Crystal record: Sm3Fe2Co9C4 (P6/mmm)

The starting structure is that of Gd3Co11B4 (Cmmm), with Gd replaced by Sm, the Co on one of its sites replaced by Fe, and B replaced by C.

VASP relaxed the atoms and the lattice in PBE, with PBE PAW potentials (C, Fe_pv, Co, Sm_3), a 520 eV cutoff, Gaussian smearing of 0.1 eV and 6×6×3 k-points along the computed cell's own vectors. The spins are collinear and spin–orbit coupling is left out, so no moment has an orbital part. An atom's moment is the part within a sphere round it, so the atoms' moments needn't add up to the cell's. In a test, such moments on V to Ni lay typically 0.2 to 0.4 μB from measured ordered moments.

Computing times, on virtual CPUs of a shared server
Method | k-points | Work | Runs | Total CPU time
PBE (VASP) | 6×6×3 | 1 cell of 18 atoms, relaxed | 4 | 1.9 h
A total includes any relaxation, mostly from another method's geometry, and further runs for band edges, spin states, other properties or references, whose cells and meshes can differ.

The 4f electrons of Sm are frozen in the core, as in Sm³⁺, so no computed moment includes theirs. By Hund's rules the free ion has 0.71 μB, from spin and orbit together, and a crystal's field can lower that. The PBE formation energy is against the pure elements, each relaxed by the same method, and has no fitted corrections. In a test on known compounds, such values lay typically 0.05 eV per atom from measured enthalpies, and over 0.18 in one case of ten. It doesn't show whether the crystal is stable against other compounds.

The crystal is hexagonal (P6/mmm). Its 18-atom cell in extended XYZ format, in Å:
18
Lattice="2.5564 -4.4279 0 2.5564 4.4279 0 0 0 9.4333" pbc="T T T"
C 2.556 1.476 6.139
C 2.556 -1.476 3.295
C 2.556 -1.476 6.139
C 2.556 1.476 3.295
Fe 2.556 1.476 0
Fe 2.556 -1.476 0
Co 1.278 -2.214 7.384
Co 1.278 2.214 7.384
Co 2.556 0 2.049
Co 1.278 -2.214 2.049
Co 2.556 0 7.384
Co 1.278 2.214 2.049
Co 1.278 2.214 4.717
Co 2.556 0 4.717
Co 1.278 -2.214 4.717
Sm 0 0 6.22
Sm 0 0 3.214
Sm 0 0 0

Spin moments in μB, without the 4f electrons of Sm, in the same order of atoms:
PBE: 0.00 0.00 0.00 0.00 2.74 2.74 0.46 0.46 0.46 0.46 0.46 0.46 0.06 0.06 0.06 −0.11 −0.11 −0.18

Property | Method and value
Net spin moment of the 18-atom cell, without the 4f electrons of Sm | PBE gives 7.63 μB
Formation energy | PBE gives −0.111 eV/atom
Volume | PBE gives 11.86 Å³ per atom

In PBE the state given has parallel spins, and no gap or one of under 0.1 eV. Its spins started with sizes of 3 μB on Fe and 2.5 μB on Co. The crystal was first relaxed from a start with parallel spins, and two other patterns of signs were then tried at that geometry. Both ended with much the same moments as the first. An order that wasn't tried may lie lower. The relaxation kept the symmetry of the atoms and their starting spins. Any distortions of under 0.02 Å were then averaged out. The crystal started in the space group Cmmm and ended in P6/mmm.